Hexagonal Ta6NbNi6C8 from first principles

The starting structure is that of Ta7Ru6B8 (P6/m), with Ru replaced by Ni, the Ta on one of its sites replaced by Nb, and B replaced by C.

VASP relaxed the atoms and the lattice in PBE, with PBE PAW potentials (C, Ni_pv, Nb_pv, Ta_pv), a 520 eV cutoff, Gaussian smearing of 0.1 eV and 3×3×9 k-points along the computed cell's own vectors. The spins are collinear and spin–orbit coupling is left out, so no moment has an orbital part. An atom's moment is the part within a sphere round it, so the atoms' moments needn't add up to the cell's.

Computing times, on virtual CPUs of a shared Intel Xeon server
Method | k-points | Work | Runs | Total CPU time
PBE (VASP) | 3×3×9 | 1 cell of 21 atoms, relaxed | 4 | 2.2 h
A total includes any relaxation, mostly from another method's geometry, and further runs for band edges, spin states, other properties or references, whose cells and meshes can differ.

A machine-learned potential finds that the relaxed structure, once disturbed, distorts and gains about 121 meV per atom or more. The atoms moved far, or the cell changed much in shape, as it relaxed. So its bonds may not be those of the starting structure. The PBE formation energy is against the pure elements, each relaxed by the same method, and has no fitted corrections. In a test on known compounds, such values lay typically 0.05 eV per atom from measured enthalpies, and over 0.18 in one case of ten.

The crystal is hexagonal, P6/m (No. 175), with a = 9.614 Å, c = 2.993 Å. These and the sites are of the conventional cell, and the computed one has 21 atoms.

Element | Site | Position | Spin moment in PBE (μB)
C | 2c | 1/3, 2/3, 0 | 0.00
C | 6k | 0.0890, 0.3125, 1/2 | 0.00
Ni | 6k | 0.1667, 0.5473, 1/2 | 0.00
Nb | 1a | 0, 0, 0 | 0.00
Ta | 6j | 0.3552, 0.0891, 0 | 0.00

Net spin moment of the 21-atom cell: PBE gives 0.00 μB
Formation energy: PBE gives 0.038 eV/atom
Volume: PBE gives 11.41 Å³ per atom

In PBE the state given has no atom with a moment of 0.1 μB or more, and no gap or one of under 0.1 eV. Its spins started with sizes of 1.5 μB on Ni. The crystal was first relaxed from a start with parallel spins, and two other patterns of signs were then tried at that geometry. Both ended with much the same moments as the first. An order that wasn't tried may lie lower. The relaxation kept the symmetry of the atoms and their starting spins. Any distortions of under 0.02 Å were then averaged out.

As the formation energy is positive, the crystal is unstable against its elements in this method.